Crystal record: Al2TaNbO8 (Imm2)

This crystal was modelled from CrTaO4 (I41md) by replacing 50% of the Ta by Nb in an ordered pattern, then replacing Cr by Al.

How was it computed?
Structure relaxed by PBEsol in the program VASP. Also run on that structure: the hybrid HSE06 (VASP). Relaxed separately: the machine-learned potential PET-OMat-S.

Computing times, on virtual CPUs of a shared server
Method | k-points | One run
PBEsol (VASP) | 5×5×5 | 3.6 min on 1 CPU
HSE06 (VASP) | 3×3×3 | 8.7 min on 4 CPUs
PET-OMat-S | n/a | under 1 s on 1 CPU
One run is the wall time to compute the 12-atom cell from scratch, at fixed geometry with those k-points, plus any analysis of its bands, orbitals and charges, which differs between methods.

What does the calculation predict?
Property | Method and value
Band gap (eV) | PBEsol gives 2.26, HSE06 gives 3.83
Formation energy (eV/atom) | PBEsol gives −2.944
Volume per atom (Å³) | PBEsol gives 10.31, PET-OMat-S gives 10.65
Bulk modulus (GPa) | PET-OMat-S gives 206
Harmonic-mean electron mass (m_e) | PBEsol gives 1.387
Harmonic-mean hole mass (m_e) | PBEsol gives 1.78

In PBEsol the gap is direct; the valence edge is mainly O p; the conduction edge is mainly Nb d and Ta d.

What is known of its stability?
At 0 K, PET-OMat-S finds no imaginary vibration at the zone centre.

Where are the atoms?
{"space_group": "Imm2 (No. 44)", "abc_angstrom": [6.466, 6.475, 5.911], "angles": [90, 90, 90], "sites": [["O", "4c", 0.3059, 0, 0.2609], ["O", "4c", 0.2993, 0, 0.7468], ["O", "4d", 0, 0.1942, 0.5099], ["O", "4d", 0, 0.2, 0.9976], ["Al", "2a", 0, 0, 0.7462], ["Al", "2b", 0.5, 0, 0.4992], ["Nb", "2a", 0, 0, 0.2356], ["Ta", "2b", 0, 0.5, 0.4886]]}

Ta has 6 O at 1.93 to 2.04 Å; Nb has 6 O at 1.91 to 2.05 Å; Al has 6 O at 1.88 to 1.97 Å.